Relaxed structures: NbN

In NbN, a fraction x of the Nb atoms was replaced by Ta. Every composition used one cell of 12 atoms with 6 of these sites, and the atoms and the lattice relaxed.

NbN (P63/mmc), relaxed in optB88-vdW (VASP) (doubtful: the pseudopotential, basis or grid may have caused an error):
{"group": "P6_3/mmc", "cell": {"a": 2.999, "c": 5.632}, "sites": [["N", "2a", 0, 0, 0], ["Nb", "2c", "1/3", "2/3", 0.25]]}

NbN (P63/mmc), relaxed in r2SCAN+rVV10 (VASP) (doubtful: the pseudopotential, basis or grid may have caused an error):
{"group": "P6_3/mmc", "cell": {"a": 2.986, "c": 5.623}, "sites": [["N", "2a", 0, 0, 0], ["Nb", "2c", "1/3", "2/3", 0.25]]}

NbN (P63/mmc), relaxed in AM05 (SIESTA):
{"group": "P6_3/mmc", "cell": {"a": 2.962, "c": 5.521}, "sites": [["N", "2a", 0, 0, 0], ["Nb", "2c", "1/3", "2/3", 0.25]]}

TaNbN2 (Amm2), relaxed in r2SCAN (our DFT code):
{"group": "Amm2", "cell": {"a": 5.602, "b": 8.878, "c": 5.128}, "sites": [["N", "4c", 0.2494, 0, 0.6741], ["N", "8f", 0.2494, 0.1668, 0.163], ["Nb", "2a", 0, 0, 0.3347], ["Nb", "4e", 0.5, 0.166, 0.4993], ["Ta", "2b", 0.5, 0, 0.0015], ["Ta", "4d", 0, 0.1674, 0.8326]]}

TaNbN2 (Amm2), relaxed in PBEsol (our DFT code):
{"group": "Amm2", "cell": {"a": 5.535, "b": 8.854, "c": 5.113}, "sites": [["N", "4c", 0.2505, 0, 0.3396], ["N", "8f", 0.2505, 0.1667, 0.8302], ["Nb", "2b", 0.5, 0, 0.0013], ["Nb", "4d", 0, 0.1659, 0.166], ["Ta", "2a", 0, 0, 0.6683], ["Ta", "4e", 0.5, 0.1674, 0.4992]]}

TaNbN2 (Amm2), relaxed in BEEF-vdW (VASP):
{"group": "Amm2", "cell": {"a": 5.62, "b": 8.932, "c": 5.159}, "sites": [["N", "4c", 0.2504, 0, 0.3401], ["N", "8f", 0.2504, 0.1667, 0.83], ["Nb", "2b", 0.5, 0, 0.0013], ["Nb", "4d", 0, 0.1659, 0.166], ["Ta", "2a", 0, 0, 0.6682], ["Ta", "4e", 0.5, 0.1674, 0.4992]]}

TaNbN2 (Amm2), relaxed in optB88-vdW (VASP) (doubtful: the pseudopotential, basis or grid may have caused an error):
{"group": "Amm2", "cell": {"a": 5.643, "b": 8.95, "c": 5.17}, "sites": [["N", "4c", 0.2512, 0, 0.3436], ["N", "8f", 0.2512, 0.1668, 0.8282], ["Nb", "2b", 0.5, 0, 0.002], ["Nb", "4d", 0, 0.1656, 0.1656], ["Ta", "2a", 0, 0, 0.6687], ["Ta", "4e", 0.5, 0.1677, 0.4991]]}

TaNbN2 (Amm2), relaxed in r2SCAN+rVV10 (VASP) (doubtful: the pseudopotential, basis or grid may have caused an error):
{"group": "Amm2", "cell": {"a": 5.625, "b": 8.903, "c": 5.143}, "sites": [["N", "4c", 0.2513, 0, 0.3443], ["N", "8f", 0.2513, 0.1668, 0.8279], ["Nb", "2b", 0.5, 0, 0.0019], ["Nb", "4d", 0, 0.1657, 0.1656], ["Ta", "2a", 0, 0, 0.6685], ["Ta", "4e", 0.5, 0.1676, 0.4992]]}

TaNbN2 (Amm2), relaxed in HSE06 (our DFT code):
{"group": "Amm2", "cell": {"a": 5.572, "b": 8.838, "c": 5.105}, "sites": [["N", "4c", 0.2502, 0, 0.3398], ["N", "8f", 0.2502, 0.1668, 0.8301], ["Nb", "2b", 0.5, 0, 0.0012], ["Nb", "4d", 0, 0.166, 0.166], ["Ta", "2a", 0, 0, 0.6681], ["Ta", "4e", 0.5, 0.1673, 0.4993]]}

TaNbN2 (Amm2), relaxed in AM05 (SIESTA):
{"group": "Amm2", "cell": {"a": 5.544, "b": 8.862, "c": 5.119}, "sites": [["N", "4c", 0.2493, 0, 0.6733], ["N", "8f", 0.2494, 0.1667, 0.1634], ["Nb", "2a", 0, 0, 0.3347], ["Nb", "4e", 0.5, 0.1659, 0.4993], ["Ta", "2b", 0.5, 0, 0.0017], ["Ta", "4d", 0, 0.1674, 0.8325]]}

Ta5NbN6 (P-62m), relaxed in r2SCAN (our DFT code):
{"group": "P-62m", "cell": {"a": 5.113, "c": 5.621}, "sites": [["N", "6i", 0, 0.3371, 0.2495], ["Nb", "1b", 0, 0, 0.5], ["Ta", "2d", "1/3", "2/3", 0.5], ["Ta", "3f", 0, 0.6682, 0]]}

Ta5NbN6 (P-62m), relaxed in PBEsol (our DFT code):
{"group": "P-62m", "cell": {"a": 5.103, "c": 5.555}, "sites": [["N", "6i", 0, 0.3366, 0.2496], ["Nb", "1b", 0, 0, 0.5], ["Ta", "2d", "1/3", "2/3", 0.5], ["Ta", "3f", 0, 0.6683, 0]]}

Ta5NbN6 (P-62m), relaxed in HSE06 (our DFT code):
{"group": "P-62m", "cell": {"a": 5.097, "c": 5.594}, "sites": [["N", "6i", 0, 0.3367, 0.2498], ["Nb", "1b", 0, 0, 0.5], ["Ta", "2d", "1/3", "2/3", 0.5], ["Ta", "3f", 0, 0.6681, 0]]}

TaN (P63/mmc), relaxed in BEEF-vdW (VASP):
{"group": "P6_3/mmc", "cell": {"a": 2.969, "c": 5.658}, "sites": [["N", "2a", 0, 0, 0], ["Ta", "2c", "1/3", "2/3", 0.25]]}

TaN (P63/mmc), relaxed in optB88-vdW (VASP):
{"group": "P6_3/mmc", "cell": {"a": 2.967, "c": 5.661}, "sites": [["N", "2a", 0, 0, 0], ["Ta", "2d", "1/3", "2/3", 0.75]]}

TaN (P63/mmc), relaxed in r2SCAN+rVV10 (VASP):
{"group": "P6_3/mmc", "cell": {"a": 2.948, "c": 5.635}, "sites": [["N", "2a", 0, 0, 0], ["Ta", "2d", "1/3", "2/3", 0.75]]}

TaN (P63/mmc), relaxed in AM05 (SIESTA):
{"group": "P6_3/mmc", "cell": {"a": 2.945, "c": 5.575}, "sites": [["N", "2a", 0, 0, 0], ["Ta", "2c", "1/3", "2/3", 0.25]]}
